Relaxed structures: AgCuNiSn

In AgCuNiSn, one Cu atom in 8 was replaced by Pd or Au. All runs used one cell of 32 atoms, in which the atoms and the lattice relaxed.

AgCuNiSn (Ama2), relaxed in r2SCAN:
{"group": "Ama2", "cell": {"a": 4.355, "b": 8.904, "c": 6.211}, "sites": [["Ag", "4b", 0.25, 0.1166, 0.0024], ["Cu", "4b", 0.25, 0.402, 0.2159], ["Ni", "4b", 0.25, 0.3969, 0.7901], ["Sn", "4b", 0.25, 0.167, 0.4916]]}

AgCuNiSn (Ama2), relaxed in PBEsol:
{"group": "Ama2", "cell": {"a": 4.326, "b": 8.86, "c": 6.157}, "sites": [["Ag", "4b", 0.25, 0.1183, 0.0024], ["Cu", "4b", 0.25, 0.4031, 0.2166], ["Ni", "4b", 0.25, 0.3981, 0.7889], ["Sn", "4b", 0.25, 0.1681, 0.492]]}

AgCuNiSn (Ama2), relaxed in HSE06:
{"group": "Ama2", "cell": {"a": 4.384, "b": 8.891, "c": 6.241}, "sites": [["Ag", "4b", 0.25, 0.1167, 0.0037], ["Cu", "4b", 0.25, 0.3987, 0.2183], ["Ni", "4b", 0.25, 0.3923, 0.789], ["Sn", "4b", 0.25, 0.1631, 0.489]]}

Pd substituting for Cu in AgCuNiSn (Ama2), 1 in 8, relaxed in r2SCAN:
32
Lattice="-4.3525 0.0105 6.2548 -4.3525 -0.0105 -6.2548 0 -8.9031 -0.0154" pbc="T T T"
Ni -3.264 -0.98 -4.538
Ni -5.43 -7.977 -4.444
Sn -3.264 -7.443 -3.173
Ag -3.264 -3.468 -3.153
Sn -5.439 -1.5 -3.208
Ag -5.435 -5.491 -3.113
Cu -5.456 -8.035 -1.781
Pd -3.264 -0.92 -1.777
Ni -7.617 -5.362 -1.334
Ni -3.264 -5.352 -1.305
Ni -5.416 -3.514 -1.329
Ni -1.113 -3.514 -1.329
Sn -5.444 -5.928 -0.075
Sn -1.085 -5.928 -0.075
Sn -7.617 -2.986 -0.091
Ag -7.617 -7.857 -0.003
Sn -3.264 -2.958 -0.023
Ag -5.466 -1.025 0.048
Ag -1.062 -1.025 0.048
Ag -3.264 -7.813 0.07
Cu -7.617 -5.361 1.333
Cu -3.264 -5.316 1.349
Cu -5.456 -3.591 1.335
Cu -1.072 -3.591 1.335
Ni -5.452 -7.967 1.811
Ni -3.264 -0.888 1.83
Sn -5.442 -1.489 3.047
Sn -3.264 -7.402 3.076
Ag -5.446 -5.481 3.142
Ag -3.264 -3.403 3.131
Cu -5.425 -8.024 4.474
Cu -3.264 -0.861 4.475

Pd substituting for Cu in AgCuNiSn (Ama2), 1 in 8, relaxed in PBEsol:
32
Lattice="-4.3254 0.0094 6.1949 -4.3254 -0.0094 -6.1949 0 -8.8625 -0.0137" pbc="T T T"
Ni -3.244 -0.948 -4.491
Ni -5.395 -7.947 -4.411
Sn -5.407 -1.501 -3.177
Sn -3.244 -7.397 -3.135
Ag -5.4 -5.482 -3.081
Ag -3.244 -3.434 -3.123
Cu -5.422 -8.011 -1.757
Pd -3.244 -0.908 -1.754
Ni -7.569 -5.326 -1.329
Ni -3.244 -5.317 -1.3
Ni -5.383 -3.507 -1.323
Ni -1.105 -3.507 -1.323
Sn -5.41 -5.912 -0.073
Sn -1.078 -5.912 -0.073
Sn -7.569 -2.962 -0.081
Ag -7.569 -7.805 -0.004
Sn -3.244 -2.938 -0.017
Ag -5.434 -1.039 0.048
Ag -1.054 -1.039 0.048
Ag -3.244 -7.761 0.065
Cu -7.569 -5.327 1.327
Cu -3.244 -5.286 1.344
Cu -5.421 -3.588 1.329
Cu -1.067 -3.588 1.329
Ni -5.418 -7.937 1.784
Ni -3.244 -0.875 1.799
Sn -3.244 -7.361 3.05
Sn -5.407 -1.491 3.018
Ag -5.413 -5.472 3.114
Ag -3.244 -3.372 3.101
Cu -5.391 -8.001 4.438
Cu -3.244 -0.851 4.437

Pd substituting for Cu in AgCuNiSn (Ama2), 1 in 8, relaxed in HSE06:
32
Lattice="-4.3718 0.0145 6.2923 -4.3718 -0.0145 -6.2923 0 -8.8925 -0.0212" pbc="T T T"
Ni -3.279 -1.061 -4.603
Ni -5.458 -7.926 -4.487
Sn -3.279 -7.479 -3.219
Ag -3.279 -3.47 -3.168
Sn -5.451 -1.46 -3.243
Ag -5.461 -5.492 -3.125
Cu -5.473 -7.998 -1.776
Pd -3.279 -0.928 -1.8
Ni -7.651 -5.393 -1.349
Ni -3.279 -5.385 -1.323
Ni -5.448 -3.471 -1.348
Ni -1.11 -3.471 -1.348
Sn -5.466 -5.883 -0.094
Sn -1.091 -5.883 -0.094
Sn -7.651 -3.027 -0.096
Sn -3.279 -2.975 -0.067
Ag -7.651 -7.851 0.004
Ag -3.279 -7.81 0.066
Ag -5.474 -1.026 0.055
Ag -1.084 -1.026 0.055
Cu -7.651 -5.394 1.362
Cu -3.279 -5.325 1.37
Cu -5.466 -3.554 1.36
Cu -1.092 -3.554 1.36
Ni -5.471 -7.911 1.805
Ni -3.279 -0.911 1.86
Sn -5.479 -1.446 3.049
Sn -3.279 -7.426 3.08
Ag -5.469 -5.477 3.168
Ag -3.279 -3.387 3.16
Cu -5.456 -7.983 4.517
Cu -3.279 -0.896 4.53

Au substituting for Cu in AgCuNiSn (Ama2), 1 in 8, relaxed in r2SCAN:
32
Lattice="-4.3632 -0.0018 6.2864 -4.3632 0.0018 -6.2864 0 -8.9258 0.0027" pbc="T T T"
Ni -3.272 -0.938 -4.497
Ni -5.45 -8.005 -4.427
Sn -5.485 -1.524 -3.251
Sn -3.272 -7.368 -3.233
Ag -5.457 -5.488 -3.124
Ag -3.272 -3.47 -3.141
Cu -5.465 -8.048 -1.79
Au -3.272 -0.858 -1.733
Ni -7.636 -5.384 -1.326
Ni -3.272 -5.379 -1.306
Ni -5.439 -3.542 -1.313
Ni -1.106 -3.542 -1.313
Sn -5.458 -5.958 -0.069
Sn -1.086 -5.958 -0.069
Sn -7.636 -2.962 -0.103
Ag -7.636 -7.886 0.017
Sn -3.272 -3.025 0.009
Ag -3.272 -7.8 0.14
Ag -5.51 -1.026 0.055
Ag -1.035 -1.026 0.055
Cu -7.636 -5.308 1.302
Cu -5.495 -3.618 1.333
Cu -1.05 -3.618 1.333
Cu -3.272 -5.365 1.378
Ni -3.272 -0.904 1.816
Ni -5.458 -8.007 1.86
Sn -5.423 -1.526 3.035
Sn -3.272 -7.429 3.12
Ag -5.451 -5.49 3.163
Ag -3.272 -3.445 3.152
Cu -5.443 -8.049 4.496
Cu -3.272 -0.865 4.475

Au substituting for Cu in AgCuNiSn (Ama2), 1 in 8, relaxed in PBEsol:
32
Lattice="-4.3339 -0.0002 6.2278 -4.3339 0.0002 -6.2278 0 -8.8767 0.0005" pbc="T T T"
Ni -3.25 -0.914 -4.452
Ni -5.414 -7.964 -4.402
Sn -3.25 -7.324 -3.196
Sn -5.45 -1.524 -3.221
Ag -5.419 -5.474 -3.091
Ag -3.25 -3.433 -3.114
Cu -5.428 -8.017 -1.769
Au -3.25 -0.859 -1.71
Ni -7.584 -5.344 -1.324
Ni -3.25 -5.333 -1.3
Ni -5.396 -3.524 -1.312
Ni -1.105 -3.524 -1.312
Sn -5.423 -5.935 -0.068
Sn -1.078 -5.935 -0.068
Sn -7.584 -2.94 -0.102
Ag -7.584 -7.83 0.014
Sn -3.25 -3.001 0.025
Ag -3.25 -7.742 0.122
Ag -5.475 -1.039 0.055
Ag -1.026 -1.039 0.055
Cu -7.584 -5.276 1.299
Cu -5.462 -3.61 1.326
Cu -1.039 -3.61 1.326
Cu -3.25 -5.331 1.371
Ni -5.421 -7.965 1.826
Ni -3.25 -0.886 1.782
Sn -5.384 -1.524 3.007
Sn -3.25 -7.38 3.091
Ag -5.415 -5.475 3.137
Ag -3.25 -3.41 3.12
Cu -3.25 -0.85 4.437
Cu -5.407 -8.017 4.459

Au substituting for Cu in AgCuNiSn (Ama2), 1 in 8, relaxed in HSE06:
32
Lattice="-4.3935 0.0022 6.2966 -4.3935 -0.0022 -6.2966 0 -8.9244 -0.0029" pbc="T T T"
Ni -5.494 -7.963 -4.452
Ni -3.295 -1.016 -4.535
Sn -3.295 -7.418 -3.264
Sn -5.516 -1.482 -3.27
Ag -5.495 -5.498 -3.121
Ag -3.295 -3.469 -3.138
Cu -5.487 -8.019 -1.777
Au -3.295 -0.886 -1.737
Ni -7.689 -5.415 -1.334
Ni -3.295 -5.423 -1.325
Ni -5.482 -3.502 -1.326
Ni -1.109 -3.502 -1.326
Sn -5.493 -5.917 -0.084
Sn -1.097 -5.917 -0.084
Sn -7.689 -2.999 -0.113
Ag -7.689 -7.882 0.02
Sn -3.295 -3.061 -0.023
Ag -3.295 -7.803 0.123
Ag -5.536 -1.032 0.057
Ag -1.054 -1.032 0.057
Cu -7.689 -5.339 1.326
Cu -3.295 -5.386 1.399
Cu -5.525 -3.584 1.355
Cu -1.066 -3.584 1.355
Ni -5.489 -7.961 1.845
Ni -3.295 -0.927 1.822
Sn -5.467 -1.48 3.027
Sn -3.295 -7.461 3.115
Ag -5.489 -5.496 3.175
Ag -3.295 -3.425 3.162
Cu -5.497 -8.017 4.519
Cu -3.295 -0.894 4.505
